Relaxed structures: Ti3SiC

In Ti3SiC, every C atom was replaced by B or Ge. Each began in the structure of Ti3SiC, and the atoms and the lattice relaxed within its symmetry.

Ti3SiC (Cmcm), relaxed in optPBE-vdW (VASP):
{"group": "Cmcm", "cell": {"a": 3.176, "b": 10.469, "c": 8.268}, "sites": [["C", "4a", 0, 0, 0], ["Si", "4c", 0, 0.2511, 0.25], ["Ti", "4c", 0, 0.0485, 0.75], ["Ti", "8f", 0, 0.3695, 0.5461]]}

Ti3SiC (Cmcm), relaxed in r2SCAN+SOC (our DFT code):
{"group": "Cmcm", "cell": {"a": 3.151, "b": 10.425, "c": 8.228}, "sites": [["C", "4a", 0, 0, 0], ["Si", "4c", 0, 0.2506, 0.25], ["Ti", "4c", 0, 0.0487, 0.75], ["Ti", "8f", 0, 0.3695, 0.5456]]}

Ti3SiC (Cmcm), relaxed in HSE06 (our DFT code):
{"group": "Cmcm", "cell": {"a": 3.124, "b": 10.408, "c": 8.19}, "sites": [["C", "4a", 0, 0, 0], ["Si", "4c", 0, 0.2505, 0.25], ["Ti", "4c", 0, 0.0484, 0.75], ["Ti", "8f", 0, 0.37, 0.5451]]}

Ti3SiC (Cmcm), relaxed in LDA (CP2K):
{"group": "Cmcm", "cell": {"a": 3.103, "b": 10.237, "c": 8.126}, "sites": [["C", "4a", 0, 0, 0], ["Si", "4c", 0, 0.2503, 0.25], ["Ti", "4c", 0, 0.048, 0.75], ["Ti", "8f", 0, 0.3691, 0.5452]]}

Ti3SiB (Cmcm), relaxed in PBEsol (our DFT code) (doubtful: two programs disagree under PBEsol):
{"group": "Cmcm", "cell": {"a": 3.373, "b": 9.792, "c": 8.375}, "sites": [["B", "4a", 0, 0, 0], ["Si", "4c", 0, 0.2362, 0.25], ["Ti", "4c", 0, 0.057, 0.75], ["Ti", "8f", 0, 0.3608, 0.5457]]}

Ti3SiB (Cmcm), relaxed in optPBE-vdW (VASP):
{"group": "Cmcm", "cell": {"a": 3.375, "b": 10.07, "c": 8.47}, "sites": [["B", "4a", 0, 0, 0], ["Si", "4c", 0, 0.241, 0.25], ["Ti", "4c", 0, 0.0546, 0.75], ["Ti", "8f", 0, 0.3615, 0.5461]]}

Ti3SiB (Cmcm), relaxed in r2SCAN+SOC (our DFT code):
{"group": "Cmcm", "cell": {"a": 3.34, "b": 10.066, "c": 8.428}, "sites": [["B", "4a", 0, 0, 0], ["Si", "4c", 0, 0.241, 0.25], ["Ti", "4c", 0, 0.0539, 0.75], ["Ti", "8f", 0, 0.3617, 0.5456]]}

Ti3SiB (Cmcm), relaxed in LDA (CP2K):
{"group": "Cmcm", "cell": {"a": 3.314, "b": 9.792, "c": 8.315}, "sites": [["B", "4a", 0, 0, 0], ["Si", "4c", 0, 0.239, 0.25], ["Ti", "4c", 0, 0.055, 0.75], ["Ti", "8f", 0, 0.3608, 0.5454]]}

Ti3SiGe (Cmcm), unstable to distortion according to a learned potential, relaxed in PBEsol (our DFT code):
{"group": "Cmcm", "cell": {"a": 4.035, "b": 9.13, "c": 8.791}, "sites": [["Ge", "4a", 0, 0, 0], ["Si", "4c", 0, 0.2153, 0.25], ["Ti", "4c", 0, 0.1013, 0.75], ["Ti", "8f", 0, 0.3437, 0.56]]}

Ti3SiGe (Cmcm), unstable to distortion according to a learned potential, relaxed in optPBE-vdW (VASP):
{"group": "Cmcm", "cell": {"a": 4.074, "b": 9.287, "c": 8.929}, "sites": [["Ge", "4a", 0, 0, 0], ["Si", "4c", 0, 0.2183, 0.25], ["Ti", "4c", 0, 0.1005, 0.75], ["Ti", "8f", 0, 0.3432, 0.5604]]}

Ti3SiGe (Cmcm), unstable to distortion according to a learned potential, relaxed in r2SCAN+SOC (our DFT code):
{"group": "Cmcm", "cell": {"a": 4.071, "b": 9.394, "c": 8.692}, "sites": [["Ge", "4a", 0, 0, 0], ["Si", "4c", 0, 0.2149, 0.25], ["Ti", "4c", 0, 0.1097, 0.75], ["Ti", "8f", 0, 0.3443, 0.552]]}

Ti3SiGe (Cmcm), unstable to distortion according to a learned potential, relaxed in HSE06 (our DFT code):
{"group": "Cmcm", "cell": {"a": 4.046, "b": 9.134, "c": 8.831}, "sites": [["Ge", "4a", 0, 0, 0], ["Si", "4c", 0, 0.2172, 0.25], ["Ti", "4c", 0, 0.0993, 0.75], ["Ti", "8f", 0, 0.3442, 0.5621]]}

Ti3SiGe (Cmcm), unstable to distortion according to a learned potential, relaxed in LDA (CP2K):
{"group": "Cmcm", "cell": {"a": 3.988, "b": 9.058, "c": 8.719}, "sites": [["Ge", "4a", 0, 0, 0], ["Si", "4c", 0, 0.2166, 0.25], ["Ti", "4c", 0, 0.1006, 0.75], ["Ti", "8f", 0, 0.3438, 0.5596]]}

Ti3SiB (Cmcm), held on the lattice of Ti3SiC, relaxed in r2SCAN (our DFT code):
{"group": "Cmcm", "cell": {"a": 3.15, "b": 10.429, "c": 8.228}, "sites": [["B", "4a", 0, 0, 0], ["Si", "4c", 0, 0.2465, 0.25], ["Ti", "4c", 0, 0.0509, 0.75], ["Ti", "8f", 0, 0.363, 0.5438]]}

Ti3SiB (Cmcm), held on the lattice of Ti3SiC, relaxed in PBEsol (our DFT code):
{"group": "Cmcm", "cell": {"a": 3.122, "b": 10.335, "c": 8.2}, "sites": [["B", "4a", 0, 0, 0], ["Si", "4c", 0, 0.2459, 0.25], ["Ti", "4c", 0, 0.0505, 0.75], ["Ti", "8f", 0, 0.3622, 0.5431]]}

Ti3SiB (Cmcm), held on the lattice of Ti3SiC, relaxed in optPBE-vdW (VASP):
{"group": "Cmcm", "cell": {"a": 3.176, "b": 10.468, "c": 8.269}, "sites": [["B", "4a", 0, 0, 0], ["Si", "4c", 0, 0.2471, 0.25], ["Ti", "4c", 0, 0.0513, 0.75], ["Ti", "8f", 0, 0.3629, 0.5444]]}

Ti3SiB (Cmcm), held on the lattice of Ti3SiC, relaxed in r2SCAN+SOC (our DFT code):
{"group": "Cmcm", "cell": {"a": 3.151, "b": 10.425, "c": 8.228}, "sites": [["B", "4a", 0, 0, 0], ["Si", "4c", 0, 0.2465, 0.25], ["Ti", "4c", 0, 0.0508, 0.75], ["Ti", "8f", 0, 0.363, 0.5438]]}

Ti3SiB (Cmcm), held on the lattice of Ti3SiC, relaxed in LDA (CP2K):
{"group": "Cmcm", "cell": {"a": 3.104, "b": 10.236, "c": 8.126}, "sites": [["B", "4a", 0, 0, 0], ["Si", "4c", 0, 0.2466, 0.25], ["Ti", "4c", 0, 0.0509, 0.75], ["Ti", "8f", 0, 0.3623, 0.5437]]}
